Relaxed structures: Sr5Si2As

One point defect at a time was put into Sr5Si2As: Si vacancy; Sr vacancy (8-fold site); As interstitial. The perfect cell has 32 atoms. Its lattice was held, and the atoms relaxed.

Sr5Si2As (I4/mcm), relaxed in r2SCAN:
{"group": "I4/mcm", "cell": {"a": 8.136, "c": 15.312}, "sites": [["As", "4a", 0, 0, 0.25], ["Si", "8h", 0.1091, 0.3909, 0], ["Sr", "4c", 0, 0, 0], ["Sr", "16l", 0.1764, 0.3236, 0.3573]]}

Sr5Si2As (started in I4/mcm), relaxed in PBEsol (doubtful: it relaxed to a cell whose proportions differ from the given one's by over 8%):
{"group": "Fmmm", "cell": {"a": 11.371, "b": 11.371, "c": 15.074}, "sites": [["As", "8f", 0.25, 0.25, 0.25], ["Si", "8g", 0.1097, 0, 0], ["Si", "8h", 0, 0.1096, 0.5], ["Sr", "8e", 0.25, 0.25, 0], ["Sr", "16m", 0, 0.176, 0.1433], ["Sr", "16n", 0.1761, 0, 0.3567]]}

A neutral Si vacancy in Sr5Si2As (I4/mcm), 32-atom cell, relaxed in r2SCAN:
{"group": "Amm2", "cell": {"a": 11.506, "b": 15.312, "c": 11.506}, "sites": [["As", "8f", 0.2487, 0.2484, 0.502], ["Si", "2a", 0, 0, 0.1337], ["Si", "2b", 0.5, 0, 0.6412], ["Si", "2b", 0.5, 0, 0.8593], ["Si", "4c", 0.1092, 0, 0.7457], ["Si", "4c", 0.3901, 0, 0.2498], ["Sr", "4c", 0.2467, 0, 0.9982], ["Sr", "4c", 0.2551, 0, 0.5047], ["Sr", "4d", 0, 0.1441, 0.9216], ["Sr", "4d", 0, 0.1498, 0.5854], ["Sr", "4e", 0.5, 0.1428, 0.0744], ["Sr", "4e", 0.5, 0.1443, 0.4248], ["Sr", "8f", 0.1747, 0.1421, 0.2457], ["Sr", "8f", 0.3252, 0.1445, 0.7515]]}

A neutral Si vacancy in Sr5Si2As (I4/mcm), 32-atom cell, relaxed in PBEsol (doubtful: it relaxed to a cell whose proportions differ from the given one's by over 8%):
{"group": "Amm2", "cell": {"a": 11.371, "b": 15.074, "c": 11.371}, "sites": [["As", "8f", 0.2482, 0.2484, 0.5016], ["Si", "2a", 0, 0, 0.1352], ["Si", "2b", 0.5, 0, 0.6405], ["Si", "2b", 0.5, 0, 0.8599], ["Si", "4c", 0.1098, 0, 0.7464], ["Si", "4c", 0.3899, 0, 0.2491], ["Sr", "4c", 0.2469, 0, 0.9985], ["Sr", "4c", 0.255, 0, 0.5042], ["Sr", "4d", 0, 0.1445, 0.9222], ["Sr", "4d", 0, 0.1495, 0.585], ["Sr", "4e", 0.5, 0.1437, 0.0742], ["Sr", "4e", 0.5, 0.1444, 0.4243], ["Sr", "8f", 0.1748, 0.1425, 0.246], ["Sr", "8f", 0.3253, 0.1448, 0.7515]]}

A neutral Sr vacancy (8-fold site) in Sr5Si2As (I4/mcm), 32-atom cell, relaxed in r2SCAN:
31
Lattice="-4.0679 -4.0679 -7.656 -4.0679 -4.0679 7.656 -8.1357 8.1357 0" pbc="T T T"
Sr -5.457 -1.389 -5.665
Sr -10.709 1.494 -5.513
As -4.081 -3.965 -3.953
As -8.033 -0.013 -3.953
Sr -6.65 -2.582 -2.197
Sr -2.65 -1.621 -2.103
Sr -10.631 -1.331 -2.14
Sr -5.689 1.418 -2.103
Sr -13.534 1.572 -2.14
Sr -9.626 2.578 -1.938
Si -7.325 -4.995 -0.235
Si -9.063 -3.257 -0.235
Si -3.126 0.942 -0.15
Si -13.086 -0.883 -0.029
Si -4.87 -0.802 -0.021
Si -11.326 0.878 0.081
Si -7.247 3.179 0.077
Si -9.024 4.957 0.077
Sr -4.494 -3.843 0.717
Sr -7.911 -0.426 0.717
Sr -2.481 -1.3 2.105
Sr -5.368 1.586 2.105
Sr -10.875 -1.509 2.16
Sr -13.713 1.328 2.16
Sr -9.599 2.605 2.179
As -8.28 0.085 3.919
As -12.119 3.924 3.919
Sr -5.608 -1.54 5.064
Sr -10.801 1.403 5.479
Sr -4.039 -4.023 7.368
Sr -8.091 0.029 7.368

A neutral Sr vacancy (8-fold site) in Sr5Si2As (I4/mcm), 32-atom cell, relaxed in PBEsol (doubtful: it relaxed to a cell whose proportions differ from the given one's by over 8%):
31
Lattice="-4.0203 -4.0203 -7.5371 -4.0203 -4.0203 7.5371 -8.0407 8.0407 0" pbc="T T T"
Sr -5.384 -1.364 -5.535
Sr -10.595 1.466 -5.411
As -4.018 -3.945 -3.879
As -7.966 0.002 -3.879
Sr -6.575 -2.555 -2.188
Sr -2.621 -1.574 -2.095
Sr -10.529 -1.316 -2.123
Sr -5.594 1.4 -2.095
Sr -13.377 1.532 -2.123
Sr -9.512 2.549 -1.942
Si -7.244 -4.941 -0.233
Si -8.961 -3.223 -0.233
Si -3.076 0.944 -0.13
Si -12.936 -0.875 -0.023
Si -4.813 -0.793 -0.016
Si -11.184 0.878 0.086
Si -7.162 3.129 0.07
Si -8.932 4.899 0.07
Sr -4.413 -3.815 0.654
Sr -7.836 -0.392 0.654
Sr -10.742 -1.479 2.148
Sr -2.47 -1.292 2.103
Sr -13.54 1.319 2.148
Sr -5.313 1.551 2.103
Sr -9.477 2.584 2.166
As -8.171 0.09 3.853
As -11.971 3.89 3.853
Sr -5.551 -1.531 4.951
Sr -10.677 1.384 5.387
Sr -3.994 -3.981 7.287
Sr -8.001 0.027 7.287

A neutral As interstitial in Sr5Si2As (I4/mcm), 32-atom cell, relaxed in r2SCAN:
{"group": "Amm2", "cell": {"a": 11.506, "b": 11.506, "c": 15.312}, "sites": [["As", "2b", 0.5, 0, 0.5008], ["As", "8f", 0.2348, 0.2402, 0.0032], ["Si", "4c", 0.1071, 0, 0.7553], ["Si", "4c", 0.3926, 0, 0.2292], ["Si", "4d", 0, 0.1072, 0.2561], ["Si", "4e", 0.5, 0.1066, 0.76], ["Sr", "4c", 0.1754, 0, 0.1106], ["Sr", "4c", 0.1935, 0, 0.3984], ["Sr", "4c", 0.3148, 0, 0.6199], ["Sr", "4c", 0.318, 0, 0.8961], ["Sr", "4d", 0, 0.1757, 0.6093], ["Sr", "4d", 0, 0.1839, 0.8921], ["Sr", "4e", 0.5, 0.1764, 0.3742], ["Sr", "4e", 0.5, 0.203, 0.0971], ["Sr", "8f", 0.2468, 0.247, 0.2475]]}

A neutral As interstitial in Sr5Si2As (I4/mcm), 32-atom cell, relaxed in PBEsol (doubtful: it relaxed to a cell whose proportions differ from the given one's by over 8%):
{"group": "Amm2", "cell": {"a": 11.371, "b": 11.371, "c": 15.074}, "sites": [["As", "2b", 0.5, 0, 0.5009], ["As", "8f", 0.2372, 0.2432, 0.0024], ["Si", "4c", 0.1076, 0, 0.7555], ["Si", "4c", 0.392, 0, 0.2306], ["Si", "4d", 0, 0.1078, 0.2562], ["Si", "4e", 0.5, 0.1068, 0.7575], ["Sr", "4c", 0.1744, 0, 0.1088], ["Sr", "4c", 0.1948, 0, 0.3982], ["Sr", "4c", 0.3124, 0, 0.6187], ["Sr", "4c", 0.3201, 0, 0.8972], ["Sr", "4d", 0, 0.1761, 0.6088], ["Sr", "4d", 0, 0.182, 0.8937], ["Sr", "4e", 0.5, 0.1795, 0.3759], ["Sr", "4e", 0.5, 0.2011, 0.0969], ["Sr", "8f", 0.2469, 0.2471, 0.2483]]}
